Relaxed structures: Ba2Sr2Zn

In Ba2Sr2Zn, a fraction x of the Ba atoms was replaced by La. Every composition used one cell of 10 atoms with 4 of these sites, and the atoms and the lattice relaxed.

Ba2Sr2Zn (Fmmm), relaxed in r2SCAN (VASP):
{"group": "Fmmm", "cell": {"a": 5.933, "b": 5.935, "c": 27.675}, "sites": [["Ba", "8i", 0, 0, 0.4315], ["Sr", "8i", 0, 0, 0.1928], ["Zn", "4a", 0, 0, 0]]}

Ba2Sr2Zn (Fmmm), relaxed in PBEsol (VASP):
{"group": "Fmmm", "cell": {"a": 5.795, "b": 5.797, "c": 26.645}, "sites": [["Ba", "8i", 0, 0, 0.4304], ["Sr", "8i", 0, 0, 0.1924], ["Zn", "4a", 0, 0, 0]]}

Ba3LaSr4Zn2 (Amm2), relaxed in PBEsol (VASP):
{"group": "Amm2", "cell": {"a": 5.69, "b": 5.691, "c": 26.304}, "sites": [["Ba", "2a", 0, 0, 0.5686], ["Ba", "2b", 0.5, 0, 0.0657], ["Ba", "2b", 0.5, 0, 0.9256], ["La", "2a", 0, 0, 0.4376], ["Sr", "2a", 0, 0, 0.1947], ["Sr", "2a", 0, 0, 0.814], ["Sr", "2b", 0.5, 0, 0.3139], ["Sr", "2b", 0.5, 0, 0.695], ["Zn", "2a", 0, 0, 0.9927], ["Zn", "2b", 0.5, 0, 0.4924]]}

BaLaSr2Zn (Cmcm), relaxed in PBEsol (VASP):
{"group": "Cmcm", "cell": {"a": 5.587, "b": 26.021, "c": 5.566}, "sites": [["Ba", "4c", 0, 0.1755, 0.25], ["La", "4c", 0, 0.3067, 0.25], ["Sr", "4c", 0, 0.061, 0.75], ["Sr", "4c", 0, 0.4382, 0.75], ["Zn", "4c", 0, 0.2502, 0.75]]}

BaLa3Sr4Zn2 (Amm2), relaxed in PBEsol (VASP):
{"group": "Amm2", "cell": {"a": 5.525, "b": 5.523, "c": 25.603}, "sites": [["Ba", "2a", 0, 0, 0.4272], ["La", "2a", 0, 0, 0.5643], ["La", "2b", 0.5, 0, 0.0657], ["La", "2b", 0.5, 0, 0.9462], ["Sr", "2a", 0, 0, 0.1837], ["Sr", "2a", 0, 0, 0.8091], ["Sr", "2b", 0.5, 0, 0.3095], ["Sr", "2b", 0.5, 0, 0.6824], ["Zn", "2a", 0, 0, 0.0059], ["Zn", "2b", 0.5, 0, 0.506]]}

La2Sr2Zn (Fmmm), relaxed in r2SCAN (VASP):
{"group": "Fmmm", "cell": {"a": 5.562, "b": 5.563, "c": 26.136}, "sites": [["La", "8i", 0, 0, 0.4392], ["Sr", "8i", 0, 0, 0.1843], ["Zn", "4a", 0, 0, 0]]}

La2Sr2Zn (Fmmm), relaxed in PBEsol (VASP):
{"group": "Fmmm", "cell": {"a": 5.472, "b": 5.474, "c": 25.026}, "sites": [["La", "8i", 0, 0, 0.4371], ["Sr", "8i", 0, 0, 0.1847], ["Zn", "4a", 0, 0, 0]]}
